Computed properties of Ni3Ag3Ga2 (Pmmm)

This crystal was derived from Co3Ag3Ga2 (Pmmm; itself made from Ni3Fe by substitution) by replacing Co by Ni.

How was it computed?
We optimised the atoms and lattice with plane-wave PBE in VASP, keeping the symmetry. For comparison we relaxed it with the machine-learned potential MACE-MPA-0.

Computing times, on virtual CPUs of a shared server
Method | k-points | One run
PBE (VASP) | 10×10×6 | 2.6 min on 4 CPUs
MACE-MPA-0 | n/a | under 1 s on 1 CPU
One run is the wall time to compute the 8-atom cell from scratch, at fixed geometry with those k-points, plus any analysis of its bands, orbitals and charges, which differs between methods.

A machine-learned potential finds that this structure, once disturbed, distorts and gains at least 16 meV per atom. The density of states is a broadened average over interpolated bands, and can be 20% or more from the value at the Fermi level itself. The properties listed below are for a state with no moment on Ni.

Where are the atoms?
The crystal is orthorhombic (Pmmm). Its primitive cell in extended XYZ format, in Å:
8
Lattice="3.9582 0 0 0 3.7341 0 0 0 7.7472" pbc="T T T"
Ni 1.979 1.867 0
Ni 0 1.867 1.805
Ni 0 1.867 5.942
Ga 0 0 0
Ga 0 0 3.874
Ag 1.979 0 1.849
Ag 1.979 1.867 3.874
Ag 1.979 0 5.898

What does the calculation predict?
Property | PBE | MACE-MPA-0
Formation energy (eV/atom) | −0.030 | −0.018
Volume per atom (Å³) | 14.31 | 14.31
Bulk modulus (GPa) | n/a | 116
Density of states at E_F (states/eV per atom) | 0.44 | n/a

It has no band gap in PBE, and the states at the Fermi level are mainly Ni d.

What is known of its stability?
At 0 K, MACE-MPA-0 finds it unstable, with imaginary vibration in a supercell of 32 atoms (down to 34i cm⁻¹).